Ca3Mn2TiO8 (P1)

The starting structure is that of Ca3Fe2TiO8 (P21), with Fe replaced by Mn.

Method
VASP relaxed the atoms and the lattice in PBE+U, with PBE PAW potentials (O, Ca_pv, Ti_pv, Mn_pv), a 520 eV cutoff, Gaussian smearing of 0.05 eV, U = 3.9 eV on Mn d and 4×4×2 k-points along the computed cell's own vectors. r2SCAN was run once at that geometry, with no U, from the same starting spins. The spins are collinear and spin–orbit coupling is left out, so no moment has an orbital part. An atom's moment is the part within a sphere round it, so the atoms' moments needn't add up to the cell's. In a test, such moments on V to Ni lay typically 0.2 to 0.4 μB from measured ordered moments. In a test, a search of spin orders like the one below ended with antiparallel spins for three in four known antiferromagnets, and with parallel ones for seven in eight ferromagnets.

Computing times, on virtual CPUs of a shared Intel Xeon server
Method | k-points | Work | Runs | Total CPU time
PBE+U (VASP) | 4×4×2 | 1 cell of 28 atoms, relaxed | 8 | 6.1 h
r2SCAN (VASP) | 4×4×2 | 1 cell of 28 atoms, fixed geometry | 1 | 94 min
A total includes any relaxation, mostly from another method's geometry, and further runs for band edges, spin states, other properties or references, whose cells and meshes can differ.

The relaxed crystal lies within 0.1 Å of the higher symmetry P21. In a test of crystals so near a higher symmetry, about one in twenty had stopped over 1 meV per atom short of its minimum. The PBE+U formation energy is against the pure elements, each relaxed by the same method but with no U on Mn. It includes the fitted corrections of Wang et al. (2021) that the Materials Project uses: −0.687 eV for each O and −1.668 eV for each Mn. In a test on known compounds, such values lay typically 0.05 eV per atom from measured enthalpies, and over 0.18 in one case of ten. It doesn't show whether the crystal is stable against other compounds.

Structure
The crystal is triclinic (P1). Its 28-atom cell in POSCAR format:
Ca3Mn2TiO8
1.0
5.4066 -0.0002 0.009
-0.0002 5.4265 0.0034
0.0095 0.0073 11.8228
O Ca Ti Mn
16 6 2 4
Direct
0.0367 0.7833 0.6458
0.0334 0.7821 0.3538
0.9634 0.2839 0.3546
0.9666 0.2819 0.6465
0.538 0.7174 0.6972
0.5293 0.7163 0.2994
0.4614 0.2179 0.3023
0.471 0.2161 0.7009
0.6398 0.6012 0.9989
0.3609 0.1022 0.0011
0.8196 0.0195 0.8585
0.8082 0.0196 0.1551
0.1767 0.5271 0.1403
0.1923 0.5174 0.8463
0.6622 0.9755 0.4902
0.3381 0.475 0.5098
0.7665 0.4658 0.8162
0.7598 0.4662 0.1831
0.2333 0.965 0.1839
0.2408 0.9655 0.8172
0.7706 0.5348 0.5013
0.2297 0.0345 0.4982
0.7321 0.9971 0.3384
0.2686 0.4966 0.6611
0.7099 0.9522 0.0042
0.2908 0.4521 0.9963
0.7498 0.9989 0.6691
0.2505 0.4988 0.3304

Spin moments in μB, in the same order of atoms:
PBE+U: −0.02 0.01 0.01 −0.02 −0.01 0.01 0.01 −0.02 −0.01 −0.01 0.01 0.00 −0.05 −0.01 0.03 −0.03 0.01 0.01 0.00 0.01 0.00 0.00 0.02 0.00 3.88 3.82 3.79 −3.78
r2SCAN: 0.00 −0.01 −0.01 0.00 0.01 0.00 0.00 0.00 0.04 0.03 0.07 0.04 −0.01 0.03 0.04 −0.04 0.01 0.01 0.01 0.01 0.00 0.00 0.02 0.00 3.72 3.64 3.63 −3.64

Results
Property | Method and value
Net spin moment of the 28-atom cell | PBE+U gives 8.00 μB, r2SCAN gives 8.01 μB
Formation energy | PBE+U gives −2.924 eV/atom
Volume | PBE+U gives 12.39 Å³ per atom

In PBE+U the state given has antiparallel spins that don't cancel, and a gap at the computed k-points. Its spins started with sizes of 5 μB on Mn. The crystal was first relaxed from a start with parallel spins, and two other patterns of signs were then tried at that geometry. The lower lay 6 meV per atom of Mn below the first state, so it was relaxed in its turn and is the one given. The first had parallel spins, with a net moment of 16.00 μB for this cell. So small a difference leaves the true order open. The relaxation kept the symmetry of the atoms and their starting spins. Any distortions of under 0.02 Å were then averaged out. The crystal started in the space group P21 and ended in P1. That change may belong to this one state at 0 K, and need not be seen in a sample.